Relaxed structures: AgAuO

Superlattices of AgAuO and NaAuO were built with (001) interfaces. Each has n planes of Ag and then n of Na, and n was varied. Indices refer to the conventional cell of the ordered crystal (Cmme). Each stands free: its atoms and lattice relaxed, so the two kinds of layer share one in-plane lattice. The two pure crystals are given unstrained, in the same structure.

NaAgAu2O2 (Cmme), 2 + 2 superlattice, relaxed in PBEsol (VASP):
{"group": "Cmme", "cell": {"a": 6.639, "b": 7.529, "c": 17.12}, "sites": [["Ag", "8m", 0, 0.0025, 0.6189], ["Au", "4e", 0.25, 0.25, 0], ["Au", "4f", 0.25, 0.25, 0.5], ["Au", "8n", 0.2443, 0.25, 0.2609], ["Na", "8m", 0, 0.0021, 0.8695], ["O", "4g", 0, 0.25, 0.1947], ["O", "4g", 0, 0.25, 0.4347], ["O", "4g", 0, 0.25, 0.676], ["O", "4g", 0, 0.25, 0.936]]}
